Relaxed structures: AmCl3

One point defect at a time was put into AmCl3: O interstitial; Li interstitial. The perfect cell has 24 atoms. In each cell the atoms and the lattice relaxed.

A neutral O interstitial in AmCl3 (P63/m), 24-atom cell, spin-polarized, relaxed in PBEsol:
{"group": "R-3", "cell": {"a": 12.689, "c": 12.373}, "sites": [["Am", "18f", 0.0004, 0.332, 0.2505], ["Cl", "18f", 0.0721, 0.8417, 0.2487], ["Cl", "18f", 0.0722, 0.8434, 0.5824], ["Cl", "18f", 0.0724, 0.8412, 0.9178], ["O", "3b", 0, 0, 0.5]]}

A neutral Li interstitial in AmCl3 (P63/m), 24-atom cell, spin-polarized, relaxed in PBEsol:
{"group": "R-3", "cell": {"a": 12.665, "c": 12.556}, "sites": [["Am", "18f", 0, 0.669, 0.7499], ["Cl", "18f", 0.071, 0.8499, 0.5835], ["Cl", "18f", 0.0717, 0.8393, 0.9185], ["Cl", "18f", 0.0738, 0.841, 0.2472], ["Li", "3b", 0, 0, 0.5]]}

A neutral Li interstitial in AmCl3 (P63/m), 24-atom cell, spin-polarized, relaxed in r2SCAN (doubtful: the cells may be in different spin or electronic states, so their differences needn't come from the stated change):
{"group": "R-3", "cell": {"a": 12.851, "c": 12.907}, "sites": [["Am", "18f", 0.0013, 0.3314, 0.25], ["Cl", "18f", 0.0712, 0.8383, 0.9186], ["Cl", "18f", 0.0716, 0.8514, 0.5837], ["Cl", "18f", 0.0749, 0.8401, 0.2476], ["Li", "3b", 0, 0, 0.5]]}
